Relaxed structures: K2YSbS4

One point defect at a time was put into K2YSbS4: S vacancy (next to 2 Sb and 1 Y); Sb-on-S antisite (next to 2 Sb and 1 Y); Y-on-K antisite (site 1 of 2). The perfect cell has 32 atoms. Its lattice was held, and the atoms relaxed.

K2YSbS4 (P2/m), relaxed in r2SCAN:
{"group": "P2/m", "cell": {"a": 7.049, "b": 4.04, "c": 7.661, "beta": 107.58}, "sites": [["K", "1a", 0, 0, 0], ["K", "1e", 0.5, 0.5, 0], ["S", "2m", 0.2329, 0, 0.7029], ["S", "2n", 0.2626, 0.5, 0.2954], ["Sb", "1g", 0.5, 0, 0.5], ["Y", "1f", 0, 0.5, 0.5]]}

K2YSbS4 (P2/m), relaxed in PBEsol:
{"group": "P2/m", "cell": {"a": 6.984, "b": 3.997, "c": 7.583, "beta": 107.54}, "sites": [["K", "1a", 0, 0, 0], ["K", "1e", 0.5, 0.5, 0], ["S", "2m", 0.233, 0, 0.7032], ["S", "2n", 0.2622, 0.5, 0.295], ["Sb", "1g", 0.5, 0, 0.5], ["Y", "1f", 0, 0.5, 0.5]]}

K2YSbS4 (P2/m), relaxed in r2SCAN+D3(BJ):
{"group": "P2/m", "cell": {"a": 7.009, "b": 4.015, "c": 7.599, "beta": 107.6}, "sites": [["K", "1a", 0, 0, 0], ["K", "1e", 0.5, 0.5, 0], ["S", "2m", 0.2336, 0, 0.7046], ["S", "2n", 0.2622, 0.5, 0.2937], ["Sb", "1g", 0.5, 0, 0.5], ["Y", "1f", 0, 0.5, 0.5]]}

A neutral S vacancy (next to 2 Sb and 1 Y) in K2YSbS4 (P2/m), 32-atom cell, relaxed in r2SCAN:
31
Lattice="4.7345 0 7.3035 -7.0486 8.0807 -0.0009 -7.0486 -8.0807 -0.0009" pbc="T T T"
K -10.543 -2.045 0
K -3.494 -1.995 0.001
K -7.021 0.019 0.043
K -10.538 2.02 0.013
K -7.021 4.021 0.043
K -3.562 2.02 0.054
S -2.237 0.042 2.142
S -5.909 2.02 2.141
S -2.237 3.999 2.142
S -2.321 -4.054 2.175
S -5.874 -2.055 2.166
S -9.37 0.013 2.174
S -5.874 6.095 2.166
Sb -4.76 -7.803 3.589
Sb -4.76 -4.318 3.589
Y -8.207 -2.047 3.636
Y -1.158 -1.994 3.637
Y -8.144 2.02 3.577
Sb -4.698 -0.107 3.681
Sb -4.698 4.147 3.681
Y -1.339 2.02 3.789
S -3.526 -6.061 5.145
S -7.011 -4.099 5.114
S -7.017 -0.017 5.139
S 0.038 0.059 5.115
S -7.017 4.057 5.139
S -3.441 -1.886 5.16
S -3.525 2.02 5.2
S -3.441 5.926 5.16
K -2.342 -3.934 7.227
K -2.342 7.974 7.227

A neutral S vacancy (next to 2 Sb and 1 Y) in K2YSbS4 (P2/m), 32-atom cell, relaxed in PBEsol:
31
Lattice="4.6939 0 7.2332 -6.9838 7.9941 -0.0038 -6.9838 -7.9941 -0.0038" pbc="T T T"
K -6.963 0.007 0.037
K -10.45 1.999 0.009
K -3.52 1.999 0.033
K -6.963 3.99 0.037
S -5.817 -2.048 2.139
S -9.287 0.011 2.146
S -2.236 0.04 2.126
S -5.839 1.999 2.124
S -2.236 3.957 2.126
S -5.817 6.045 2.139
S -2.303 -4.008 2.15
Sb -4.703 -7.754 3.553
Sb -4.703 -4.237 3.553
Y -8.128 -2.02 3.606
Y -1.144 -1.977 3.61
Sb -4.641 -0.083 3.627
Y -8.083 1.999 3.559
Sb -4.641 4.08 3.627
Y -1.3 1.999 3.744
S -3.47 -5.996 5.106
S -6.956 -4.044 5.07
S -3.413 -1.9 5.1
S -6.955 -0.011 5.086
S 0.028 0.047 5.074
S -3.486 1.999 5.137
S -6.955 4.008 5.086
S -3.413 5.897 5.1
K -2.315 -3.908 7.163
K -5.754 -2.017 7.223
K 1.229 -1.98 7.226
K -2.315 7.905 7.163

A neutral S vacancy (next to 2 Sb and 1 Y) in K2YSbS4 (P2/m), 32-atom cell, relaxed in r2SCAN+D3(BJ):
31
Lattice="4.7094 0 7.2451 -7.0091 8.0308 -0.0023 -7.0091 -8.0308 -0.0023" pbc="T T T"
K -10.482 -2.034 -0.004
K -3.473 -1.981 -0.001
K -6.982 0.015 0.038
K -10.498 2.008 0.02
K -3.537 2.008 0.047
K -6.982 4.001 0.038
S -2.309 -4.027 2.14
S -5.84 -2.043 2.134
S -9.319 0.012 2.138
S -2.228 0.042 2.116
S -5.867 2.008 2.116
S -2.228 3.973 2.116
S -5.84 6.059 2.134
Sb -4.74 -7.766 3.552
Sb -4.74 -4.281 3.552
Y -8.162 -2.028 3.606
Y -1.153 -1.987 3.609
Sb -4.666 -0.098 3.648
Y -8.105 2.008 3.551
Sb -4.666 4.113 3.648
Y -1.316 2.008 3.755
S -3.506 -6.023 5.11
S -6.971 -4.066 5.085
S -3.424 -1.89 5.126
S -6.977 -0.013 5.107
S 0.039 0.051 5.088
S -6.977 4.029 5.107
S -3.424 5.905 5.126
S -3.503 2.008 5.167
K -2.319 -3.929 7.177
K -2.319 7.944 7.177

A neutral Sb-on-S antisite (next to 2 Sb and 1 Y) in K2YSbS4 (P2/m), 32-atom cell, spin-polarized, relaxed in r2SCAN:
32
Lattice="4.7345 0 7.3035 -7.0486 8.0807 -0.0009 -7.0486 -8.0807 -0.0009" pbc="T T T"
K -3.534 -2.057 0.016
K -10.583 -1.983 0.015
K -3.515 2.02 0.034
K -7.012 0.025 0.065
K -7.012 4.015 0.065
Sb -5.848 -6.061 1.929
S -5.916 2.02 2.147
S -2.323 -4.01 2.22
S -5.868 -2.083 2.177
S -9.372 -0.03 2.219
S -2.34 0.009 2.19
S -2.34 4.031 2.19
S -5.868 6.123 2.177
Sb -4.687 -8.04 3.621
Sb -4.687 -4.081 3.621
Y -8.195 -2.061 3.683
Y -1.146 -1.98 3.684
Sb -4.668 -0.037 3.655
Y -8.178 2.02 3.661
Sb -4.668 4.077 3.655
Y -1.241 2.02 3.755
S -3.504 -6.061 5.122
S -7.03 -0.017 5.133
S -3.522 2.02 5.136
S -7.03 4.057 5.133
S -7.026 -4.055 5.176
S -3.45 -1.823 5.184
S 0.023 0.015 5.177
S -3.45 5.863 5.184
K -2.447 -3.901 7.153
K -5.654 2.02 7.193
K -2.447 7.941 7.153

A neutral Sb-on-S antisite (next to 2 Sb and 1 Y) in K2YSbS4 (P2/m), 32-atom cell, spin-polarized, relaxed in PBEsol:
32
Lattice="4.6939 0 7.2332 -6.9838 7.9941 -0.0038 -6.9838 -7.9941 -0.0038" pbc="T T T"
K -10.484 -1.959 0.015
K -3.5 -2.038 0.019
K -3.471 1.999 0.032
K -6.956 0.022 0.054
K -6.956 3.975 0.054
Sb -5.812 -5.996 1.899
S -5.815 -2.047 2.15
S -5.854 1.999 2.122
S -5.815 6.044 2.15
S -2.298 -3.971 2.193
S -9.282 -0.026 2.189
S -2.308 0.016 2.167
S -2.308 3.981 2.167
Sb -4.644 -7.966 3.605
Sb -4.644 -4.025 3.605
Y -8.12 -2.036 3.638
Y -1.136 -1.961 3.642
Sb -4.637 -0.029 3.604
Y -8.113 1.999 3.621
Sb -4.637 4.026 3.604
Y -1.225 1.999 3.728
S -3.458 -5.996 5.086
S -6.958 -4.006 5.128
S -3.421 -1.827 5.124
S -6.956 -0.014 5.073
S 0.026 0.009 5.132
S -3.49 1.999 5.087
S -6.956 4.011 5.073
S -3.421 5.824 5.124
K -2.408 -3.853 7.085
K -5.608 1.999 7.123
K -2.408 7.85 7.085

A neutral Sb-on-S antisite (next to 2 Sb and 1 Y) in K2YSbS4 (P2/m), 32-atom cell, spin-polarized, relaxed in r2SCAN+D3(BJ):
32
Lattice="4.7094 0 7.2451 -7.0091 8.0308 -0.0023 -7.0091 -8.0308 -0.0023" pbc="T T T"
K -10.522 -1.972 0.014
K -3.512 -2.044 0.016
K -3.493 2.008 0.034
K -6.974 0.026 0.059
K -6.974 3.99 0.059
Sb -5.817 -6.023 1.895
S -5.836 -2.066 2.145
S -5.879 2.008 2.119
S -5.836 6.081 2.145
S -2.307 -3.987 2.188
S -9.316 -0.028 2.186
S -2.327 0.008 2.161
S -2.327 4.007 2.161
Sb -4.663 -7.993 3.593
Sb -4.663 -4.054 3.593
Sb -4.643 -0.033 3.621
Y -8.134 2.008 3.633
Sb -4.643 4.049 3.621
Y -8.149 -2.044 3.652
Y -1.14 -1.972 3.654
Y -1.227 2.008 3.722
S -3.486 -6.023 5.094
S -6.981 -4.028 5.144
S -3.435 -1.817 5.148
S -6.989 -0.015 5.105
S 0.028 0.013 5.147
S -3.498 2.008 5.1
S -6.989 4.03 5.105
S -3.435 5.832 5.148
K -2.436 -3.87 7.1
K -5.611 2.008 7.14
K -2.436 7.885 7.1

A neutral Y-on-K antisite (site 1 of 2) in K2YSbS4 (P2/m), 32-atom cell, spin-polarized, relaxed in r2SCAN:
{"group": "C2/m", "cell": {"a": 14.097, "b": 16.161, "c": 8.704, "beta": 122.96}, "sites": [["K", "2b", 0, 0.5, 0], ["K", "4g", 0, 0.2514, 0], ["K", "8j", 0.2437, 0.3749, 0.9972], ["S", "4i", 0.2193, 0, 0.2404], ["S", "4i", 0.2365, 0, 0.6937], ["S", "8j", 0.0078, 0.1132, 0.262], ["S", "8j", 0.0224, 0.3706, 0.3078], ["S", "8j", 0.2345, 0.2474, 0.7001], ["Sb", "2c", 0, 0, 0.5], ["Sb", "2d", 0, 0.5, 0.5], ["Sb", "4h", 0, 0.2582, 0.5], ["Y", "2a", 0, 0, 0], ["Y", "8j", 0.2411, 0.1236, 0.4792]]}

A neutral Y-on-K antisite (site 1 of 2) in K2YSbS4 (P2/m), 32-atom cell, spin-polarized, relaxed in PBEsol:
{"group": "C2/m", "cell": {"a": 13.968, "b": 15.988, "c": 8.623, "beta": 123.01}, "sites": [["K", "2b", 0, 0.5, 0], ["K", "4g", 0, 0.2513, 0], ["K", "8j", 0.2439, 0.3747, 0.9972], ["S", "4i", 0.2203, 0, 0.2409], ["S", "4i", 0.2364, 0, 0.6941], ["S", "8j", 0.0086, 0.1134, 0.2639], ["S", "8j", 0.0215, 0.3706, 0.3061], ["S", "8j", 0.2346, 0.2466, 0.7], ["Sb", "2c", 0, 0, 0.5], ["Sb", "2d", 0, 0.5, 0.5], ["Sb", "4h", 0, 0.2548, 0.5], ["Y", "2a", 0, 0, 0], ["Y", "8j", 0.2436, 0.1236, 0.4814]]}

A neutral Y-on-K antisite (site 1 of 2) in K2YSbS4 (P2/m), 32-atom cell, spin-polarized, relaxed in r2SCAN+D3(BJ):
{"group": "C2/m", "cell": {"a": 14.018, "b": 16.062, "c": 8.641, "beta": 123.04}, "sites": [["K", "2b", 0, 0.5, 0], ["K", "4g", 0, 0.2515, 0], ["K", "8j", 0.2431, 0.3749, 0.9966], ["S", "4i", 0.2198, 0, 0.2404], ["S", "4i", 0.237, 0, 0.696], ["S", "8j", 0.0074, 0.1137, 0.262], ["S", "8j", 0.0217, 0.3706, 0.3057], ["S", "8j", 0.2351, 0.2473, 0.702], ["Sb", "2c", 0, 0, 0.5], ["Sb", "2d", 0, 0.5, 0.5], ["Sb", "4h", 0, 0.2572, 0.5], ["Y", "2a", 0, 0, 0], ["Y", "8j", 0.242, 0.1237, 0.4804]]}
